Relaxed structures: Na3Sb

In Na3Sb, every Na atom was replaced by Li, K or Rb. Each began in the structure of Na3Sb, and the atoms and the lattice relaxed within its symmetry.

Rb3Sb (P63/mmc), relaxed in r2SCAN (VASP):
{"group": "P6_3/mmc", "cell": {"a": 6.37, "c": 11.258}, "sites": [["Rb", "2b", 0, 0, 0.25], ["Rb", "4f", "1/3", "2/3", 0.583], ["Sb", "2c", "1/3", "2/3", 0.25]]}
